Relaxed structures: Y2CeH9

One point defect at a time was put into Y2CeH9: H vacancy (next to 1 Ce, 10 H and 3 Y); Y vacancy. The perfect cell has 36 atoms. Its lattice was held, and the atoms relaxed.

Y2CeH9 (P-3m1), spin-polarized, relaxed in PBEsol (VASP):
{"group": "P-3m1", "cell": {"a": 3.648, "c": 9.055}, "sites": [["Ce", "1a", 0, 0, 0], ["H", "1b", 0, 0, 0.5], ["H", "2c", 0, 0, 0.2564], ["H", "2d", "1/3", "2/3", 0.154], ["H", "2d", "1/3", "2/3", 0.4142], ["H", "2d", "1/3", "2/3", 0.9008], ["Y", "2d", "1/3", "2/3", 0.6612]]}

A neutral H vacancy (next to 1 Ce, 10 H and 3 Y) in Y2CeH9 (P-3m1), 36-atom cell, spin-polarized, relaxed in PBEsol (VASP):
{"group": "P31m", "cell": {"a": 6.318, "c": 9.055}, "sites": [["Ce", "1a", 0, 0, 0.9973], ["Ce", "2b", "1/3", "2/3", 0.9919], ["H", "1a", 0, 0, 0.4097], ["H", "1a", 0, 0, 0.7282], ["H", "2b", "1/3", "2/3", 0.2548], ["H", "2b", "1/3", "2/3", 0.5172], ["H", "2b", "1/3", "2/3", 0.7456], ["H", "3c", 0, 0.2534, 0.1889], ["H", "3c", 0, 0.3309, 0.904], ["H", "3c", 0, 0.3388, 0.4184], ["H", "3c", 0, 0.6532, 0.096], ["H", "3c", 0, 0.666, 0.8488], ["H", "3c", 0, 0.6832, 0.5813], ["Y", "3c", 0, 0.3428, 0.6581], ["Y", "3c", 0, 0.6782, 0.3342]]}

A neutral Y vacancy in Y2CeH9 (P-3m1), 36-atom cell, spin-polarized, relaxed in PBEsol (VASP):
{"group": "P31m", "cell": {"a": 6.318, "c": 9.055}, "sites": [["Ce", "3c", 0, 0.3325, 0.0014], ["H", "1a", 0, 0, 0.097], ["H", "1a", 0, 0, 0.5957], ["H", "1a", 0, 0, 0.8686], ["H", "2b", "1/3", "2/3", 0.0999], ["H", "2b", "1/3", "2/3", 0.5938], ["H", "2b", "1/3", "2/3", 0.876], ["H", "3c", 0, 0.3365, 0.7504], ["H", "3c", 0, 0.3484, 0.5184], ["H", "3c", 0, 0.3589, 0.2453], ["H", "3c", 0, 0.6642, 0.1202], ["H", "3c", 0, 0.6647, 0.4115], ["H", "3c", 0, 0.6667, 0.8965], ["Y", "2b", "1/3", "2/3", 0.3437], ["Y", "3c", 0, 0.672, 0.6473]]}
